Relaxed structures: Bi4As3

One point defect at a time was put into Bi4As3: Bi vacancy (6-fold site); As interstitial; C interstitial. The perfect cell has 28 atoms. Its lattice was held, and the atoms relaxed.

Bi4As3 (R-3m), relaxed in r2SCAN:
{"group": "R-3m", "cell": {"a": 4.189, "c": 38.646}, "sites": [["As", "3a", 0, 0, 0], ["As", "6c", 0, 0, 0.4258], ["Bi", "6c", 0, 0, 0.1365], ["Bi", "6c", 0, 0, 0.2878]]}

A neutral Bi vacancy (6-fold site) in Bi4As3 (R-3m), 28-atom cell, relaxed in r2SCAN:
{"group": "R3m", "cell": {"a": 8.378, "c": 38.646}, "sites": [["As", "3a", 0, 0, 0.0005], ["As", "3a", 0, 0, 0.4272], ["As", "3a", 0, 0, 0.5743], ["As", "9b", 0.0025, 0.5013, 0.5746], ["As", "9b", 0.1678, 0.3356, 0.3337], ["As", "9b", 0.1692, 0.3385, 0.7605], ["Bi", "3a", 0, 0, 0.1338], ["Bi", "3a", 0, 0, 0.7057], ["Bi", "3a", 0, 0, 0.8703], ["Bi", "9b", 0.005, 0.5025, 0.1348], ["Bi", "9b", 0.1669, 0.3338, 0.0437], ["Bi", "9b", 0.1669, 0.3339, 0.6213], ["Bi", "9b", 0.168, 0.3361, 0.1982]]}

A neutral Bi vacancy (6-fold site) in Bi4As3 (R-3m), 28-atom cell, relaxed in PBEsol:
{"group": "R3m", "cell": {"a": 8.239, "c": 38.859}, "sites": [["As", "3a", 0, 0, 0.4259], ["As", "3a", 0, 0, 0.5719], ["As", "3a", 0, 0, 0.9993], ["As", "9b", 0.0018, 0.5009, 0.5737], ["As", "9b", 0.0025, 0.5012, 0.4251], ["As", "9b", 0.1679, 0.3359, 0.3336], ["Bi", "3a", 0, 0, 0.1297], ["Bi", "3a", 0, 0, 0.2944], ["Bi", "3a", 0, 0, 0.8661], ["Bi", "9b", 0.0001, 0.5, 0.7119], ["Bi", "9b", 0.0016, 0.5008, 0.8647], ["Bi", "9b", 0.0029, 0.5015, 0.2891], ["Bi", "9b", 0.1667, 0.3335, 0.4688]]}

A neutral As interstitial in Bi4As3 (R-3m), 28-atom cell, relaxed in r2SCAN:
{"group": "R3m", "cell": {"a": 8.378, "c": 38.646}, "sites": [["As", "3a", 0, 0, 0.007], ["As", "3a", 0, 0, 0.4277], ["As", "3a", 0, 0, 0.532], ["As", "3a", 0, 0, 0.593], ["As", "9b", 0.003, 0.5015, 0.5731], ["As", "9b", 0.0086, 0.5043, 0.9983], ["As", "9b", 0.0172, 0.5086, 0.4214], ["Bi", "3a", 0, 0, 0.1221], ["Bi", "3a", 0, 0, 0.2846], ["Bi", "3a", 0, 0, 0.7059], ["Bi", "3a", 0, 0, 0.8618], ["Bi", "9b", 0.0453, 0.5227, 0.8548], ["Bi", "9b", 0.1723, 0.3447, 0.4662], ["Bi", "9b", 0.1728, 0.3456, 0.0423], ["Bi", "9b", 0.1774, 0.3549, 0.6195]]}

A neutral As interstitial in Bi4As3 (R-3m), 28-atom cell, relaxed in PBEsol:
{"group": "R3m", "cell": {"a": 8.239, "c": 38.859}, "sites": [["As", "3a", 0, 0, 0.0674], ["As", "3a", 0, 0, 0.4879], ["As", "3a", 0, 0, 0.9035], ["As", "3a", 0, 0, 0.9648], ["As", "9b", 0.1679, 0.3357, 0.2555], ["As", "9b", 0.1705, 0.3411, 0.8309], ["As", "9b", 0.1761, 0.3522, 0.4076], ["Bi", "3a", 0, 0, 0.211], ["Bi", "3a", 0, 0, 0.3738], ["Bi", "3a", 0, 0, 0.6337], ["Bi", "3a", 0, 0, 0.7903], ["Bi", "9b", 0.012, 0.506, 0.3618], ["Bi", "9b", 0.0149, 0.5075, 0.7857], ["Bi", "9b", 0.0237, 0.5119, 0.2085], ["Bi", "9b", 0.1934, 0.3868, 0.9733]]}

A neutral C interstitial in Bi4As3 (R-3m), 28-atom cell, relaxed in r2SCAN:
{"group": "R3m", "cell": {"a": 8.378, "c": 38.646}, "sites": [["As", "3a", 0, 0, 0.4079], ["As", "3a", 0, 0, 0.5741], ["As", "3a", 0, 0, 0.9938], ["As", "9b", 0.0024, 0.5012, 0.5752], ["As", "9b", 0.1677, 0.3353, 0.3332], ["As", "9b", 0.1678, 0.3355, 0.7604], ["Bi", "3a", 0, 0, 0.1393], ["Bi", "3a", 0, 0, 0.2926], ["Bi", "3a", 0, 0, 0.7162], ["Bi", "3a", 0, 0, 0.8704], ["Bi", "9b", 0.0034, 0.5017, 0.867], ["Bi", "9b", 0.0071, 0.5036, 0.2905], ["Bi", "9b", 0.0201, 0.5101, 0.7142], ["Bi", "9b", 0.0218, 0.5109, 0.1406], ["C", "3a", 0, 0, 0.4576]]}

A neutral C interstitial in Bi4As3 (R-3m), 28-atom cell, relaxed in PBEsol:
{"group": "R3m", "cell": {"a": 8.239, "c": 38.859}, "sites": [["As", "3a", 0, 0, 0.0913], ["As", "3a", 0, 0, 0.5059], ["As", "3a", 0, 0, 0.9257], ["As", "9b", 0.0003, 0.5002, 0.4989], ["As", "9b", 0.0004, 0.5002, 0.0719], ["As", "9b", 0.1674, 0.3347, 0.2571], ["Bi", "3a", 0, 0, 0.2079], ["Bi", "3a", 0, 0, 0.3604], ["Bi", "3a", 0, 0, 0.6301], ["Bi", "3a", 0, 0, 0.7842], ["Bi", "9b", 0.1694, 0.3389, 0.9659], ["Bi", "9b", 0.1714, 0.3428, 0.5425], ["Bi", "9b", 0.1748, 0.3497, 0.6925], ["Bi", "9b", 0.1779, 0.3559, 0.1192], ["C", "3a", 0, 0, 0.0418]]}
